Relaxed structures: HfTi2Al4

Films of HfTi2Al4 with (101) faces were cut to different thicknesses. Each has the bulk's composition, and bare surfaces. Indices refer to the conventional cell of the ordered crystal (I4/mmm). The in-plane lattice was held at the bulk's, and all atoms relaxed.

HfTi2Al4 (I4/mmm), relaxed in SOGGA (VASP):
{"group": "I4/mmm", "cell": {"a": 6.629, "c": 5.302}, "sites": [["Al", "8h", 0.196, 0.196, 0.5], ["Hf", "2a", 0, 0, 0], ["Ti", "4d", 0, 0.5, 0.25]]}

HfTi2Al4 (I4/mmm), relaxed in r2SCAN+SOC (our DFT code):
{"group": "I4/mmm", "cell": {"a": 6.656, "c": 5.35}, "sites": [["Al", "8h", 0.1954, 0.1954, 0.5], ["Hf", "2a", 0, 0, 0], ["Ti", "4d", 0, 0.5, 0.25]]}

The (101) surface of HfTi2Al4 (I4/mmm), 4.1 Å film, relaxed in r2SCAN (our DFT code) (doubtful):
7
Lattice="5.4138 -0.0031 0 -1.319 5.2506 0 0 0 15.5195" pbc="T T F"
Al 1.444 0.518 6.572
Al 3.943 3.721 6.572
Ti 4.112 1.013 6.691
Hf 1.314 3.196 7.76
Ti 5.249 0.125 8.829
Al 2.503 0.623 8.947
Al 4.099 2.668 8.947

The (101) surface of HfTi2Al4 (I4/mmm), 4.1 Å film, relaxed in PBEsol (our DFT code):
7
Lattice="5.3927 0.0005 0 -1.3104 5.2311 0 0 0 15.5195" pbc="T T F"
Al 1.462 0.517 6.552
Al 3.936 3.688 6.552
Ti 4.107 1.004 6.759
Hf 1.311 3.185 7.76
Ti 5.218 0.137 8.76
Al 2.471 0.622 8.967
Al 4.079 2.683 8.967

The (101) surface of HfTi2Al4 (I4/mmm), 4.1 Å film, relaxed in SOGGA (VASP):
7
Lattice="5.3858 0.0027 0 -1.3066 5.2249 0 0 0 15.5195" pbc="T T F"
Al 1.453 0.521 6.559
Al 3.927 3.692 6.559
Ti 4.098 1.008 6.744
Hf 1.311 3.183 7.76
Ti 5.216 0.135 8.776
Al 2.476 0.619 8.961
Al 4.08 2.676 8.961

The (101) surface of HfTi2Al4 (I4/mmm), 4.1 Å film, relaxed in r2SCAN+SOC (our DFT code):
7
Lattice="5.4136 -0.0029 0 -1.3187 5.2505 0 0 0 15.5195" pbc="T T F"
Al 1.444 0.519 6.572
Al 3.942 3.721 6.572
Ti 4.112 1.013 6.689
Hf 1.314 3.196 7.76
Ti 5.249 0.126 8.83
Al 2.504 0.623 8.947
Al 4.1 2.668 8.947

The (101) surface of HfTi2Al4 (I4/mmm), 8.3 Å film, relaxed in r2SCAN (our DFT code):
14
Lattice="5.4138 -0.0031 0 -1.319 5.2506 0 0 0 19.6688" pbc="T T F"
Al 1.523 0.481 6.55
Al 3.999 3.653 6.55
Ti 4.117 1.009 6.753
Hf 1.344 3.172 7.734
Ti 5.358 0.04 8.78
Al 2.665 0.496 9.036
Al 4.262 2.542 9.036
Al 1 1.795 10.633
Al 2.597 3.842 10.633
Ti -0.097 4.297 10.889
Hf 3.917 1.165 11.935
Ti 1.145 3.328 12.916
Al 1.263 0.684 13.119
Al 3.738 3.857 13.119

The (101) surface of HfTi2Al4 (I4/mmm), 8.3 Å film, relaxed in PBEsol (our DFT code):
14
Lattice="5.3927 0.0005 0 -1.3104 5.2311 0 0 0 19.6688" pbc="T T F"
Al 1.546 0.474 6.569
Al 3.998 3.617 6.569
Ti 4.146 0.973 6.797
Hf 1.355 3.151 7.756
Ti 5.353 0.031 8.799
Al 2.666 0.489 9.041
Al 4.256 2.526 9.041
Al 0.988 1.799 10.627
Al 2.578 3.836 10.627
Ti -0.109 4.294 10.87
Hf 3.888 1.174 11.913
Ti 1.098 3.352 12.871
Al 1.245 0.708 13.1
Al 3.698 3.851 13.1

The (101) surface of HfTi2Al4 (I4/mmm), 8.3 Å film, relaxed in SOGGA (VASP):
14
Lattice="5.3858 0.0027 0 -1.3066 5.2249 0 0 0 19.6688" pbc="T T F"
Al 1.538 0.478 6.574
Al 3.99 3.619 6.574
Ti 4.136 0.978 6.794
Hf 1.354 3.148 7.766
Ti 5.345 0.035 8.801
Al 2.661 0.492 9.041
Al 4.249 2.526 9.041
Al 0.99 1.796 10.627
Al 2.578 3.83 10.627
Ti -0.106 4.288 10.868
Hf 3.885 1.174 11.903
Ti 1.103 3.345 12.875
Al 1.249 0.703 13.095
Al 3.701 3.845 13.095

The (101) surface of HfTi2Al4 (I4/mmm), 8.3 Å film, relaxed in r2SCAN+SOC (our DFT code):
14
Lattice="5.4136 -0.0029 0 -1.3187 5.2505 0 0 0 19.6688" pbc="T T F"
Al 1.523 0.481 6.551
Al 3.998 3.654 6.551
Ti 4.116 1.009 6.753
Hf 1.344 3.173 7.735
Ti 5.358 0.041 8.78
Al 2.664 0.496 9.036
Al 4.262 2.543 9.036
Al 1 1.795 10.633
Al 2.597 3.842 10.633
Ti -0.096 4.297 10.889
Hf 3.917 1.165 11.934
Ti 1.145 3.328 12.916
Al 1.263 0.684 13.118
Al 3.739 3.856 13.118

The (101) surface of HfTi2Al4 (I4/mmm), 12.4 Å film, relaxed in r2SCAN (our DFT code):
21
Lattice="5.4138 -0.0031 0 -1.319 5.2506 0 0 0 23.8181" pbc="T T F"
Al 1.49 0.506 6.54
Al 3.966 3.679 6.54
Ti 4.101 1.021 6.714
Hf 1.32 3.192 7.706
Ti 5.308 0.079 8.797
Al 2.634 0.514 9.008
Al 4.237 2.568 9.008
Al 1.022 1.781 10.628
Al 2.616 3.824 10.628
Ti -0.098 4.298 10.882
Hf 3.947 1.141 11.909
Ti 1.259 3.239 12.936
Al 1.459 0.505 13.19
Al 3.96 3.709 13.19
Al -0.153 1.772 14.811
Al 2.339 4.965 14.811
Ti 2.587 2.203 15.021
Hf -0.158 4.344 16.112
Ti 3.794 1.261 17.104
Al 0.991 1.78 17.278
Al 2.609 3.854 17.278

The (101) surface of HfTi2Al4 (I4/mmm), 12.4 Å film, relaxed in PBEsol (our DFT code):
21
Lattice="5.3927 0.0005 0 -1.3104 5.2311 0 0 0 23.8181" pbc="T T F"
Al 1.533 0.487 6.576
Al 3.983 3.626 6.576
Ti 4.144 0.975 6.783
Hf 1.342 3.161 7.742
Ti 5.321 0.056 8.819
Al 2.654 0.49 9.038
Al 4.252 2.538 9.038
Al 1.029 1.764 10.649
Al 2.621 3.805 10.649
Ti -0.079 4.27 10.875
Hf 3.933 1.14 11.909
Ti 1.241 3.24 12.943
Al 1.444 0.515 13.169
Al 3.934 3.706 13.169
Al -0.181 1.789 14.781
Al 2.303 4.973 14.781
Ti 2.544 2.223 14.999
Hf -0.18 4.349 16.076
Ti 3.721 1.305 17.035
Al 0.94 1.792 17.242
Al 2.572 3.884 17.242

The (101) surface of HfTi2Al4 (I4/mmm), 12.4 Å film, relaxed in SOGGA (VASP):
21
Lattice="5.3858 0.0027 0 -1.3066 5.2249 0 0 0 23.8181" pbc="T T F"
Al 1.525 0.489 6.584
Al 3.976 3.629 6.584
Ti 4.133 0.98 6.779
Hf 1.343 3.157 7.754
Ti 5.316 0.057 8.823
Al 2.652 0.491 9.04
Al 4.248 2.536 9.04
Al 1.03 1.761 10.65
Al 2.622 3.8 10.65
Ti -0.074 4.263 10.877
Hf 3.928 1.14 11.909
Ti 1.238 3.24 12.941
Al 1.44 0.517 13.168
Al 3.928 3.705 13.168
Al -0.182 1.786 14.778
Al 2.302 4.97 14.778
Ti 2.54 2.223 14.995
Hf -0.18 4.345 16.064
Ti 3.723 1.3 17.039
Al 0.945 1.788 17.234
Al 2.574 3.876 17.234

The (101) surface of HfTi2Al4 (I4/mmm), 12.4 Å film, relaxed in r2SCAN+SOC (our DFT code):
21
Lattice="5.4136 -0.0029 0 -1.3187 5.2505 0 0 0 23.8181" pbc="T T F"
Al 1.49 0.506 6.542
Al 3.966 3.679 6.542
Ti 4.101 1.021 6.715
Hf 1.32 3.191 7.709
Ti 5.308 0.079 8.797
Al 2.634 0.513 9.008
Al 4.237 2.568 9.008
Al 1.022 1.781 10.628
Al 2.616 3.824 10.628
Ti -0.097 4.297 10.882
Hf 3.947 1.141 11.909
Ti 1.259 3.239 12.937
Al 1.459 0.505 13.19
Al 3.96 3.709 13.19
Al -0.153 1.772 14.81
Al 2.339 4.965 14.81
Ti 2.586 2.203 15.021
Hf -0.158 4.345 16.109
Ti 3.793 1.261 17.103
Al 0.991 1.78 17.276
Al 2.609 3.854 17.276

The (101) surface of HfTi2Al4 (I4/mmm), 16.6 Å film, relaxed in r2SCAN (our DFT code):
28
Lattice="5.4138 -0.0031 0 -1.319 5.2506 0 0 0 27.9674" pbc="T T F"
Al 1.484 0.509 6.527
Al 3.962 3.684 6.527
Ti 4.097 1.025 6.703
Hf 1.316 3.195 7.692
Ti 5.314 0.075 8.787
Al 2.636 0.513 8.995
Al 4.239 2.566 8.995
Al 1.021 1.782 10.618
Al 2.615 3.824 10.618
Ti -0.097 4.297 10.863
Hf 3.943 1.144 11.883
Ti 1.236 3.257 12.927
Al 1.451 0.521 13.171
Al 3.942 3.714 13.171
Al -0.147 1.768 14.796
Al 2.344 4.961 14.796
Ti 2.559 2.225 15.04
Hf -0.148 4.337 16.084
Ti 3.892 1.184 17.104
Al 1.181 1.657 17.35
Al 2.774 3.7 17.35
Al -0.443 2.916 18.972
Al 1.159 4.969 18.972
Ti 5.214 0.153 19.18
Hf 2.479 2.287 20.275
Ti -0.302 4.457 21.264
Al -0.167 1.797 21.441
Al 2.311 4.973 21.441

The (101) surface of HfTi2Al4 (I4/mmm), 16.6 Å film, relaxed in PBEsol (our DFT code):
28
Lattice="5.3927 0.0005 0 -1.3104 5.2311 0 0 0 27.9674" pbc="T T F"
Al 1.522 0.493 6.569
Al 3.974 3.635 6.569
Ti 4.133 0.983 6.776
Hf 1.334 3.167 7.734
Ti 5.326 0.052 8.817
Al 2.654 0.489 9.034
Al 4.253 2.538 9.034
Al 1.026 1.767 10.645
Al 2.618 3.807 10.645
Ti -0.083 4.273 10.874
Hf 3.937 1.137 11.897
Ti 1.231 3.248 12.939
Al 1.451 0.522 13.169
Al 3.928 3.697 13.169
Al -0.144 1.767 14.799
Al 2.333 4.942 14.799
Ti 2.553 2.216 15.028
Hf -0.153 4.328 16.071
Ti 3.867 1.191 17.093
Al 1.166 1.657 17.322
Al 2.758 3.698 17.322
Al -0.469 2.926 18.934
Al 1.13 4.976 18.934
Ti 5.161 0.181 19.15
Hf 2.45 2.297 20.233
Ti -0.349 4.481 21.191
Al -0.19 1.83 21.398
Al 2.261 4.971 21.398

The (101) surface of HfTi2Al4 (I4/mmm), 16.6 Å film, relaxed in SOGGA (VASP):
28
Lattice="5.3858 0.0027 0 -1.3066 5.2249 0 0 0 27.9674" pbc="T T F"
Al 1.523 0.49 6.581
Al 3.974 3.631 6.581
Ti 4.131 0.982 6.779
Hf 1.342 3.158 7.75
Ti 5.327 0.049 8.825
Al 2.658 0.486 9.041
Al 4.254 2.531 9.041
Al 1.033 1.76 10.65
Al 2.623 3.798 10.65
Ti -0.074 4.263 10.88
Hf 3.934 1.136 11.899
Ti 1.234 3.243 12.94
Al 1.45 0.52 13.172
Al 3.927 3.695 13.172
Al -0.146 1.766 14.796
Al 2.331 4.94 14.796
Ti 2.548 2.217 15.028
Hf -0.153 4.324 16.068
Ti 3.855 1.197 17.088
Al 1.158 1.662 17.317
Al 2.749 3.7 17.317
Al -0.472 2.929 18.927
Al 1.124 4.974 18.927
Ti 5.147 0.189 19.142
Hf 2.439 2.302 20.217
Ti -0.35 4.478 21.188
Al -0.193 1.829 21.386
Al 2.259 4.97 21.386

The (101) surface of HfTi2Al4 (I4/mmm), 16.6 Å film, relaxed in r2SCAN+SOC (our DFT code):
28
Lattice="5.4136 -0.0029 0 -1.3187 5.2505 0 0 0 27.9674" pbc="T T F"
Al 1.483 0.509 6.529
Al 3.961 3.685 6.529
Ti 4.096 1.026 6.705
Hf 1.316 3.195 7.696
Ti 5.314 0.075 8.789
Al 2.636 0.512 8.997
Al 4.239 2.566 8.997
Al 1.021 1.782 10.619
Al 2.614 3.824 10.619
Ti -0.097 4.297 10.864
Hf 3.944 1.144 11.885
Ti 1.236 3.257 12.928
Al 1.451 0.521 13.171
Al 3.942 3.713 13.171
Al -0.147 1.768 14.796
Al 2.344 4.96 14.796
Ti 2.559 2.225 15.04
Hf -0.149 4.338 16.083
Ti 3.892 1.184 17.104
Al 1.181 1.657 17.349
Al 2.775 3.7 17.349
Al -0.444 2.916 18.97
Al 1.159 4.969 18.97
Ti 5.213 0.154 19.178
Hf 2.479 2.287 20.271
Ti -0.3 4.456 21.263
Al -0.166 1.797 21.438
Al 2.312 4.972 21.438
